Relaxed structures: Sr3TiRuO7

One point defect at a time was put into Sr3TiRuO7: O vacancy (next to 2 Ru); Sr vacancy (site 1 of 3). The perfect cell has 48 atoms. Its lattice was held, and the atoms relaxed.

Sr3TiRuO7 (I4mm), spin-polarized, relaxed in r2SCAN:
{"group": "I4mm", "cell": {"a": 3.906, "c": 20.439}, "sites": [["O", "2a", 0, 0, 0.1198], ["O", "2a", 0, 0, 0.3177], ["O", "2a", 0, 0, 0.5095], ["O", "4b", 0, 0.5, 0.2198], ["O", "4b", 0, 0.5, 0.4127], ["Ru", "2a", 0, 0, 0.2189], ["Sr", "2a", 0, 0, 0.0004], ["Sr", "2a", 0, 0, 0.6308], ["Sr", "2a", 0, 0, 0.8175], ["Ti", "2a", 0, 0, 0.4141]]}

A neutral O vacancy (next to 2 Ru) in Sr3TiRuO7 (I4mm), 48-atom cell, spin-polarized, relaxed in r2SCAN (doubtful: the cells may differ in a second way, such as a distortion that only some of them made, so their differences needn't come from the stated change):
47
Lattice="0 -7.8121 0 7.8121 0 0 -1.953 -1.953 10.2196" pbc="T T T"
Ti 1.963 -5.852 1.736
O 3.91 -5.862 1.67
Ti 5.853 -5.861 1.749
O 0 -1.961 1.74
O 1.943 -7.802 1.766
O 5.875 -7.801 1.809
O 1.963 -3.908 1.785
O 5.852 -3.907 1.785
Ti 1.935 -1.958 1.767
Ti 5.876 -1.95 1.778
O 3.904 -1.945 1.794
O 0.008 -5.842 1.958
Sr 3.903 -7.872 3.695
Sr 3.899 -3.851 3.677
O 5.89 -1.95 3.721
O 1.913 -1.948 3.705
Sr 0.002 -7.802 3.794
O 2.186 -5.847 3.767
O 5.663 -5.842 3.786
Sr -0.001 -3.935 3.811
O 2.236 -7.823 5.704
O 5.597 -7.793 5.72
O 0.139 -5.992 5.694
Ru 2.1 -5.861 5.74
Ru 5.623 -5.841 5.748
O 1.797 -3.89 5.735
O 5.966 -3.91 5.725
O 3.895 -2.211 5.665
Ru 1.968 -1.947 5.738
Ru 5.824 -1.948 5.741
O -0.007 -1.732 5.762
Sr -0.012 -7.784 7.49
Sr -0.017 -3.88 7.482
Sr 3.906 -7.903 7.598
Sr 3.885 -3.844 7.578
O 2.138 -5.871 7.727
O 5.708 -5.847 7.718
O 5.82 -1.953 7.775
O 1.976 -1.933 7.785
O -0.094 -7.779 10.029
O 0.022 -3.93 10.002
O 3.879 -3.886 10.037
O 4.014 -7.82 10.066
Sr 5.848 -5.853 10.213
Sr 1.964 -5.814 10.202
Sr -1.945 -1.954 10.217
Sr 1.942 -1.995 10.213

A neutral O vacancy (next to 2 Ru) in Sr3TiRuO7 (I4mm), 48-atom cell, spin-polarized, relaxed in PBEsol (doubtful):
47
Lattice="0 -7.7328 0 7.7328 0 0 -1.9332 -1.9332 10.1903" pbc="T T T"
Ti 1.943 -5.795 1.742
O 3.865 -5.796 1.653
O 0.002 -1.932 1.744
Ti 1.921 -1.937 1.75
O 1.934 -7.729 1.759
O 5.8 -7.729 1.805
Ti 5.791 -5.802 1.759
O 1.929 -3.87 1.792
O 5.804 -3.87 1.786
O 3.865 -1.936 1.792
Ti 5.813 -1.931 1.765
O 0.002 -5.801 1.912
Sr 3.864 -7.773 3.674
O 2.109 -5.807 3.728
O 5.62 -5.796 3.737
Sr 3.864 -3.828 3.673
O 1.905 -1.925 3.704
O 5.827 -1.937 3.713
Sr 0.005 -7.707 3.752
Sr 0.002 -3.892 3.752
O 2.014 -7.723 5.718
O 5.723 -7.724 5.722
O 0 -5.801 5.658
Ru 2.065 -5.801 5.726
Ru 5.667 -5.799 5.729
O 2.008 -3.876 5.717
O 5.72 -3.876 5.717
O 0 -1.932 5.739
Ru 1.949 -1.931 5.726
O 3.866 -1.934 5.69
Ru 5.784 -1.935 5.729
Sr -0.008 -7.713 7.49
Sr -0.004 -3.886 7.488
Sr 3.874 -7.778 7.578
Sr 3.867 -3.821 7.575
O 2.056 -5.806 7.738
O 5.676 -5.793 7.737
O 1.948 -1.926 7.768
O 5.785 -1.941 7.769
O -0.087 -7.704 9.978
O 3.957 -7.748 10.012
O 0.024 -3.896 9.971
O 3.842 -3.851 10.005
Sr -1.927 -9.653 10.177
Sr 1.942 -5.775 10.167
Sr 5.79 -5.811 10.175
Sr 1.929 -1.959 10.171

A neutral Sr vacancy (site 1 of 3) in Sr3TiRuO7 (I4mm), 48-atom cell, spin-polarized, relaxed in r2SCAN:
47
Lattice="0 -7.8121 0 7.8121 0 0 -1.953 -1.953 10.2196" pbc="T T T"
Sr 3.914 -3.898 0.025
Ti 1.933 -5.879 1.644
Ti 5.887 -5.879 1.635
Ti 1.933 -1.926 1.635
Ti 5.89 -1.923 1.651
O 2.018 -7.81 1.777
O 5.799 -7.807 1.768
O 0.002 -5.794 1.777
O 0.005 -2.013 1.768
O 3.91 -5.853 1.876
O 1.959 -3.902 1.876
O 5.857 -3.909 1.9
O 3.904 -1.955 1.9
Sr 0.012 -7.8 3.56
Sr 3.903 -7.804 3.674
Sr 0.008 -3.909 3.674
Sr 3.897 -3.915 3.668
O 5.949 -5.982 3.82
O 1.868 -5.945 3.808
O 1.83 -1.863 3.82
O 5.977 -1.835 3.794
O 3.905 -5.869 5.648
O 1.943 -3.907 5.648
O 5.866 -3.917 5.575
O 3.895 -1.946 5.575
Ru 1.947 -5.865 5.75
Ru 5.863 -5.867 5.732
Ru 5.86 -1.952 5.72
Ru 1.945 -1.949 5.732
O 1.952 -7.813 5.895
O 5.852 -7.807 5.91
O -0.001 -5.86 5.895
O 0.005 -1.96 5.91
Sr 3.912 -3.9 7.549
Sr -0.018 -7.83 7.58
Sr 3.919 -7.844 7.57
Sr -0.032 -3.893 7.57
O 5.754 -2.058 7.617
O 2.016 -5.797 7.734
O 5.798 -5.772 7.741
O 2.04 -2.014 7.741
O 0.139 -7.673 10.032
O 3.778 -7.666 10.033
O 0.146 -4.034 10.033
O 3.768 -4.045 10.046
Sr 5.849 -5.843 10.211
Sr 1.969 -1.963 10.211

A neutral Sr vacancy (site 1 of 3) in Sr3TiRuO7 (I4mm), 48-atom cell, spin-polarized, relaxed in PBEsol (doubtful):
47
Lattice="0 -7.7328 0 7.7328 0 0 -1.9332 -1.9332 10.1903" pbc="T T T"
Sr 3.869 -3.863 0.007
Ti 1.914 -5.819 1.646
Ti 5.821 -5.818 1.646
Ti 1.915 -1.912 1.646
Ti 5.823 -1.91 1.646
O 1.994 -7.731 1.79
O 5.739 -7.731 1.784
O 0.001 -5.738 1.79
O 0.002 -1.994 1.784
O 3.866 -5.793 1.86
O 1.94 -3.866 1.86
O 5.794 -3.867 1.862
O 3.866 -1.939 1.862
Sr 0.004 -7.729 3.539
Sr 3.863 -7.728 3.635
Sr 0.005 -3.87 3.635
Sr 3.863 -3.87 3.619
O 5.845 -5.851 3.771
O 1.889 -5.844 3.78
O 1.882 -1.888 3.771
O 5.851 -1.882 3.753
Ru 1.93 -5.802 5.737
O 3.868 -5.8 5.721
Ru 5.802 -5.803 5.715
O 1.933 -3.865 5.721
O 5.798 -3.869 5.676
Ru 1.93 -1.93 5.715
O 3.864 -1.935 5.676
Ru 5.8 -1.932 5.702
O 1.936 -7.735 5.797
O 5.795 -7.731 5.77
O -0.002 -5.797 5.797
O 0.001 -1.938 5.77
Sr -0.028 -7.761 7.578
Sr 3.892 -7.763 7.58
Sr -0.03 -3.841 7.58
Sr 3.89 -3.842 7.573
O 5.77 -1.962 7.631
O 1.953 -5.779 7.735
O 5.781 -5.777 7.753
O 1.956 -1.952 7.753
O 0.128 -7.604 9.997
O 3.74 -7.603 9.999
O 0.13 -3.993 9.999
O 3.737 -3.996 9.997
Sr 5.796 -5.794 10.18
Sr 1.938 -1.936 10.18
